Monoclinic K5AuIBr3 from first principles

K5AuIBr3 was built from K5AuCl4 (C2/m) by replacing Cl by I, then replacing 75% of the I by Br in an ordered pattern.

The geometry is from r2SCAN (our DFT code, 500 eV cutoff) under symmetry constraints. Values from PBEsol (our DFT code) and the machine-learned potential PET-OMAD-S follow a separate relaxation.

Computing times, on virtual CPUs of a shared Intel Xeon server
Method | k-points | One run
r2SCAN (our DFT code) | 5×5×5 | 6.1 min on 2 CPUs
PBEsol (our DFT code) | 5×5×5 | 2.4 min on 2 CPUs
HSE06 (VASP) | 3×3×3 | not given
PET-OMAD-S | n/a | under 1 s on 1 CPU
One run is the wall time to compute the 10-atom cell from scratch, at fixed geometry with those k-points, plus any analysis of its bands, orbitals and charges, which differs between methods.

Spin-orbit coupling is left out of the properties listed below, though the crystal holds I. The formation energy's elemental references include the Br2 molecule and the I2 molecule.

The crystal is monoclinic (Cm). Its primitive cell in POSCAR format:
K5AuIBr3
1.0
0 -4.7442 0
-7.9081 2.3721 -0.021
-2.1472 2.3721 -10.1321
Br I K Au
3 1 5 1
Direct
0.8022 0.903 0.7013
0.1988 0.0937 0.3038
0.6011 0.3071 0.8951
0.4009 0.7 0.1018
0.0069 0.0201 0.9937
0.7909 0.3786 0.2033
0.1969 0.602 0.7918
0.6065 0.8038 0.4093
0.3986 0.1954 0.6018
0.9971 0.4962 0.4981

Band gap (eV): r2SCAN gives 3.77, PBEsol gives 3.43
Formation energy (eV/atom): r2SCAN gives −1.652, PBEsol gives −1.436, PET-OMAD-S gives −1.418
Volume per atom (Å³): r2SCAN gives 37.99, PBEsol gives 36.92, PET-OMAD-S gives 36.93
Mean static permittivity: r2SCAN gives 5.2, PBEsol gives 5.7
Bulk modulus (GPa): PET-OMAD-S gives 12

In r2SCAN the gap is direct; the valence edge is mainly Au s.

At 0 K, r2SCAN finds no imaginary vibration at the zone centre. Its r2SCAN energy of mixing from K5AuI4 and K5AuBr4 in the C2/m structure is +4 meV/atom.